Relaxed structures: CuGeAs

One point defect at a time was put into CuGeAs: Cu vacancy; As-on-Cu antisite; N interstitial. The perfect cell has 24 atoms. Its lattice was held, and the atoms relaxed.

A neutral Cu vacancy in CuGeAs (F-43m), 24-atom cell, relaxed in LDA:
{"group": "F-43m", "cell": {"a": 11.726}, "sites": [["As", "16e", 0.123, 0.123, 0.123], ["As", "16e", 0.1271, 0.1271, 0.6271], ["Cu", "4b", 0, 0, 0.5], ["Cu", "24g", 0.0024, 0.25, 0.75], ["Ge", "16e", 0.1151, 0.1151, 0.8849], ["Ge", "16e", 0.1255, 0.1255, 0.3745]]}

A neutral As-on-Cu antisite in CuGeAs (F-43m), 24-atom cell, relaxed in LDA:
{"group": "F-43m", "cell": {"a": 11.726}, "sites": [["As", "4a", 0, 0, 0], ["As", "16e", 0.1252, 0.1252, 0.6252], ["As", "16e", 0.1319, 0.1319, 0.1319], ["Cu", "4b", 0, 0, 0.5], ["Cu", "24g", 0.001, 0.25, 0.25], ["Ge", "16e", 0.1251, 0.1251, 0.3749], ["Ge", "16e", 0.1312, 0.1312, 0.8688]]}

A neutral N interstitial in CuGeAs (F-43m), 24-atom cell, relaxed in LDA:
25
Lattice="0 5.8629 5.8629 5.8629 0 5.8629 5.8629 5.8629 0" pbc="T T T"
Ge 1.424 1.332 1.431
Ge 4.234 4.24 1.63
N 2.497 4.431 2.504
Cu 8.8 5.868 2.944
Cu 5.824 2.956 3.005
Cu 3.12 6.166 3.126
Ge 1.623 4.24 4.241
Ge 7.391 4.395 4.331
Ge 4.432 1.414 4.439
As 7.358 7.332 4.368
As 4.566 4.486 4.573
Ge 4.548 7.36 4.555
Cu 2.998 2.956 5.831
Cu 5.845 11.585 5.851
Cu 6.018 5.972 6.025
As 7.08 4.051 7.087
As 10.257 7.265 7.27
As 7.312 10.16 7.319
Ge 4.324 4.395 7.398
As 4.361 7.332 7.365
Ge 7.426 7.407 7.433
Cu 11.625 8.692 8.767
As 7.263 7.265 10.264
As 10.266 10.195 10.273
Cu 8.76 8.692 11.632
